Computed properties of TaWSi2C4 (P3m1)

The starting structure is that of SiC (P6_3mc), with 1/4 of the Si replaced by Ta and 1/4 of the Si replaced by W in one ordered arrangement.

We optimised the atoms and lattice with plane-wave r2SCAN in VASP, keeping the symmetry. For comparison we relaxed it with PBE (VASP) and the machine-learned potential PET-OMat-S.

Computing times, on virtual CPUs of a shared server
Method | k-points | One run
r2SCAN (VASP) | 14×14×4 | not given
r2SCAN (GPAW) | 14×14×4 | 3 min on 8 CPUs
PBE (VASP) | 14×14×4 | not given
SCAN (VASP) | 14×14×4 | not given
PET-OMat-S | n/a | under 1 s on 1 CPU
One run is the wall time to compute the 8-atom cell from scratch, at fixed geometry with those k-points, plus any analysis of its bands, orbitals and charges, which differs between methods.

The density of states is a broadened average over interpolated bands, and can be 20% or more from the value at the Fermi level itself. The formation energy's elemental references include diamond-cubic C.

The crystal is trigonal (P3m1). Its primitive cell in fractional coordinates:
a, b, c = 3.168, 3.168, 10.985 Å; α, β, γ = 90°, 90°, 120°
C 0 0 0.7286
C 0.6667 0.3333 0.2743
C 0.3333 0.6667 0.501
C 0.3333 0.6667 0.0091
Si 0.6667 0.3333 0.4471
Si 0.3333 0.6667 0.6767
Ta 0 0 0.9253
W 0.3333 0.6667 0.1899

Method | Formation energy (eV/atom) | Volume per atom (Å³) | Bulk modulus (GPa) | Density of states at E_F (states/eV per atom)
r2SCAN | 0.048 | 11.93 | n/a | 0.35
PBE | 0.112 | 12.07 | n/a | 0.41
PET-OMat-S | 0.123 | 12.05 | 208 | n/a

It has no band gap in r2SCAN, and the states at the Fermi level are mainly W d and Ta d.

At 0 K, PET-OMat-S finds no imaginary vibration in a supercell of 32 atoms. In r2SCAN it is unstable against its elements.